Relaxed structures: AgCu2PSe4

In AgCu2PSe4, every Cu atom was replaced by Li or Au. Each began in the structure of AgCu2PSe4, and the atoms and the lattice relaxed within its symmetry.

AgCu2PSe4 (I-42m), relaxed in PBEsol (Quantum ESPRESSO):
{"group": "I-42m", "cell": {"a": 5.701, "c": 10.42}, "sites": [["Ag", "2a", 0, 0, 0], ["Cu", "4d", 0, 0.5, 0.25], ["P", "2b", 0, 0, 0.5], ["Se", "8i", 0.2256, 0.2256, 0.6315]]}

AgCu2PSe4 (I-42m), relaxed in WC (GPAW):
{"group": "I-42m", "cell": {"a": 5.721, "c": 10.451}, "sites": [["Ag", "2a", 0, 0, 0], ["Cu", "4d", 0, 0.5, 0.25], ["P", "2b", 0, 0, 0.5], ["Se", "8i", 0.2255, 0.2255, 0.6312]]}

AgCu2PSe4 (I-42m), relaxed in vdW-DF3-opt1 (Quantum ESPRESSO):
{"group": "I-42m", "cell": {"a": 5.74, "c": 10.439}, "sites": [["Ag", "2a", 0, 0, 0], ["Cu", "4d", 0, 0.5, 0.25], ["P", "2b", 0, 0, 0.5], ["Se", "8i", 0.2255, 0.2255, 0.6319]]}

AgCu2PSe4 (I-42m), relaxed in SCAN0 (VASP):
{"group": "I-42m", "cell": {"a": 5.778, "c": 10.311}, "sites": [["Ag", "2a", 0, 0, 0], ["Cu", "4d", 0, 0.5, 0.25], ["P", "2b", 0, 0, 0.5], ["Se", "8i", 0.2178, 0.2178, 0.6286]]}

AgCu2PSe4 (I-42m), relaxed in HSE06 (VASP):
{"group": "I-42m", "cell": {"a": 5.826, "c": 10.397}, "sites": [["Ag", "2a", 0, 0, 0], ["Cu", "4d", 0, 0.5, 0.25], ["P", "2b", 0, 0, 0.5], ["Se", "8i", 0.2179, 0.2179, 0.6283]]}

AgCu2PSe4 (I-42m), relaxed in LDA (SIESTA):
{"group": "I-42m", "cell": {"a": 5.73, "c": 10.362}, "sites": [["Ag", "2a", 0, 0, 0], ["Cu", "4d", 0, 0.5, 0.25], ["P", "2b", 0, 0, 0.5], ["Se", "8i", 0.2268, 0.2268, 0.6318]]}

AgLi2PSe4 (I-42m), relaxed in PBEsol (Quantum ESPRESSO):
{"group": "I-42m", "cell": {"a": 5.782, "c": 10.808}, "sites": [["Ag", "2a", 0, 0, 0], ["Li", "4d", 0, 0.5, 0.25], ["P", "2b", 0, 0, 0.5], ["Se", "8i", 0.2192, 0.2192, 0.6223]]}

AgLi2PSe4 (I-42m), relaxed in WC (GPAW):
{"group": "I-42m", "cell": {"a": 5.791, "c": 10.89}, "sites": [["Ag", "2a", 0, 0, 0], ["Li", "4d", 0, 0.5, 0.25], ["P", "2b", 0, 0, 0.5], ["Se", "8i", 0.2193, 0.2193, 0.6214]]}

AgLi2PSe4 (I-42m), relaxed in vdW-DF3-opt1 (Quantum ESPRESSO):
{"group": "I-42m", "cell": {"a": 5.836, "c": 10.671}, "sites": [["Ag", "2a", 0, 0, 0], ["Li", "4d", 0, 0.5, 0.25], ["P", "2b", 0, 0, 0.5], ["Se", "8i", 0.2187, 0.2187, 0.6243]]}

AgLi2PSe4 (I-42m), relaxed in SCAN0 (VASP):
{"group": "I-42m", "cell": {"a": 5.858, "c": 10.644}, "sites": [["Ag", "2a", 0, 0, 0], ["Li", "4d", 0, 0.5, 0.25], ["P", "2b", 0, 0, 0.5], ["Se", "8i", 0.2135, 0.2135, 0.6222]]}

AgLi2PSe4 (I-42m), relaxed in HSE06 (VASP):
{"group": "I-42m", "cell": {"a": 5.898, "c": 10.732}, "sites": [["Ag", "2a", 0, 0, 0], ["Li", "4d", 0, 0.5, 0.25], ["P", "2b", 0, 0, 0.5], ["Se", "8i", 0.2134, 0.2134, 0.6221]]}

AgLi2PSe4 (I-42m), relaxed in LDA (SIESTA):
{"group": "I-42m", "cell": {"a": 5.8, "c": 10.493}, "sites": [["Ag", "2a", 0, 0, 0], ["Li", "4d", 0, 0.5, 0.25], ["P", "2b", 0, 0, 0.5], ["Se", "8i", 0.2207, 0.2207, 0.6263]]}

AgAu2PSe4 (I-42m), unstable to distortion according to a learned potential, relaxed in PBEsol (Quantum ESPRESSO):
{"group": "I-42m", "cell": {"a": 5.872, "c": 11.159}, "sites": [["Ag", "2a", 0, 0, 0], ["Au", "4d", 0, 0.5, 0.25], ["P", "2b", 0, 0, 0.5], ["Se", "8i", 0.2249, 0.2249, 0.6176]]}

AgAu2PSe4 (I-42m), unstable to distortion according to a learned potential, relaxed in WC (GPAW):
{"group": "I-42m", "cell": {"a": 5.888, "c": 11.212}, "sites": [["Ag", "2a", 0, 0, 0], ["Au", "4d", 0, 0.5, 0.25], ["P", "2b", 0, 0, 0.5], ["Se", "8i", 0.225, 0.225, 0.6169]]}

AgAu2PSe4 (I-42m), unstable to distortion according to a learned potential, relaxed in vdW-DF3-opt1 (Quantum ESPRESSO):
{"group": "I-42m", "cell": {"a": 5.915, "c": 11.216}, "sites": [["Ag", "2a", 0, 0, 0], ["Au", "4d", 0, 0.5, 0.25], ["P", "2b", 0, 0, 0.5], ["Se", "8i", 0.2246, 0.2246, 0.6173]]}

AgAu2PSe4 (I-42m), unstable to distortion according to a learned potential, relaxed in SCAN0 (VASP):
{"group": "I-42m", "cell": {"a": 5.959, "c": 10.797}, "sites": [["Ag", "2a", 0, 0, 0], ["Au", "4d", 0, 0.5, 0.25], ["P", "2b", 0, 0, 0.5], ["Se", "8i", 0.2167, 0.2167, 0.6168]]}

AgAu2PSe4 (I-42m), unstable to distortion according to a learned potential, relaxed in HSE06 (VASP):
{"group": "I-42m", "cell": {"a": 5.99, "c": 11.047}, "sites": [["Ag", "2a", 0, 0, 0], ["Au", "4d", 0, 0.5, 0.25], ["P", "2b", 0, 0, 0.5], ["Se", "8i", 0.2167, 0.2167, 0.6158]]}

AgAu2PSe4 (I-42m), unstable to distortion according to a learned potential, relaxed in LDA (SIESTA):
{"group": "I-42m", "cell": {"a": 5.9, "c": 11.118}, "sites": [["Ag", "2a", 0, 0, 0], ["Au", "4d", 0, 0.5, 0.25], ["P", "2b", 0, 0, 0.5], ["Se", "8i", 0.2267, 0.2267, 0.6169]]}
